Crystal record: Nb3MoO8 (Cmmm)

Nb3MoO8 was modelled from Nb3TiO8 (Cmmm; itself made from NbO2 by substitution) by replacing Ti by Mo.

The DFT code relaxed the cell in PBEsol, with the DFT code's soft PAW datasets, plane waves to 420 eV, Gaussian smearing of 0.1 eV. A copy was also relaxed with the machine-learned potential PET-OMat-S and r2SCAN.

Computing times, on virtual CPUs of a shared Intel Xeon (Granite Rapids) server
Method | k-points | One run
PBEsol | 6×6×5 | 2.1 min on 1 CPU
r2SCAN | 6×6×5 | 2 min on 2 CPUs
PET-OMat-S | n/a | under 1 s on 1 CPU
One run is the wall time to compute the 12-atom cell from scratch, at fixed geometry with those k-points, plus any analysis of its bands, orbitals and charges, which differs between methods.

A machine-learned potential finds that this structure, once disturbed, distorts and gains at least 7 meV per atom. The density of states is a broadened average over interpolated bands, and can be 20% or more from the value at the Fermi level itself. PBEsol: This metal's phonons change too much with the k-mesh or smearing to give. PBEsol often misses the gap of magnetic compounds like this one. Bulk Nb3MoO8 was computed with parallel spins. At its relaxed geometry under PBEsol, the lower of two antiparallel starts ends within 15 meV per magnetic atom, so the true order is left open.

The crystal is orthorhombic (Cmmm). Its primitive cell in extended XYZ format, in Å:
12
Lattice="3.4789 -3.4691 0 3.4789 3.4691 0 0 0 5.7022" pbc="T T T"
O 3.479 1.468 0
O 5.487 0 1.436
O 3.479 -1.468 0
O 1.471 0 1.436
O 3.479 1.482 2.851
O 5.487 0 4.266
O 3.479 -1.482 2.851
O 1.471 0 4.266
Mo 0 0 2.851
Nb 3.479 0 1.446
Nb 0 0 0
Nb 3.479 0 4.256

Property | PBEsol | PET-OMat-S | r2SCAN
Formation energy (eV/atom) | −2.428 | n/a | n/a
Spin moment per atom (μB) | 0.09 | n/a | 0.22
Volume per atom (Å³) | 11.47 | 12.42 | n/a
Bulk modulus (GPa) | 250 | 195 | n/a
Density of states within 0.4 eV of E_F (states/eV per atom) | 0.46 | n/a | 0.28

It has no band gap in PBEsol, and the states at the Fermi level are mainly Nb d and Mo d.

At 0 K, PBEsol finds it unstable, with imaginary vibration at the zone centre (down to 168i cm⁻¹).